Monoclinic CdHg2Zn3O6 from first principles

CdHg2Zn3O6 was derived from CdHg2Zn3Te6 (Cm; itself made from ZnTe by substitution) by replacing Te by O.

PBEsol: plane-wave DFT (VASP), gave the structure
SevenNet-l3i5+D3(BJ): machine-learned potential, relaxed for itself

Computing times, on virtual CPUs of a shared server
Method | k-points | One run
PBEsol (VASP) | 8×5×8 | 3.4 min on 4 CPUs
SevenNet-l3i5+D3(BJ) | n/a | under 1 s on 1 CPU
One run is the wall time to compute the 12-atom cell from scratch, at fixed geometry with those k-points, plus any analysis of its bands, orbitals and charges, which differs between methods.

Property | Method and value
Formation energy (eV/atom) | PBEsol gives −0.967, SevenNet-l3i5+D3(BJ) gives −0.940
Volume per atom (Å³) | PBEsol gives 14.14, SevenNet-l3i5+D3(BJ) gives 14.53

It has no band gap in PBEsol.

At 0 K, SevenNet-l3i5+D3(BJ) finds a vibration that is very soft or unstable.

The crystal is monoclinic (Cm). Its primitive cell in fractional coordinates:
a, b, c = 3.349, 5.416, 9.501 Å; α, β, γ = 90.41°, 100.15°, 90°
Zn 0.4555 0.5055 0.9109
Zn 0.5561 0.9983 0.1122
Zn 0.1028 0.5003 0.2057
Cd 0.2089 0.0076 0.4177
O 0.9031 0.5854 0.8061
O 0.4618 0.1434 0.9236
O 0.2043 0.5973 0.4085
O 0.7771 0.0989 0.5543
O 0.5559 0.6304 0.1118
O 0.0992 0.1325 0.1984
Hg 0.8904 0.02 0.7808
Hg 0.7849 0.5303 0.5699

Zn has 4 O at 1.94 to 2.02 Å; Cd has 4 O at 2.16 to 2.22 Å; Hg has 4 O at 2.16 to 2.37 Å.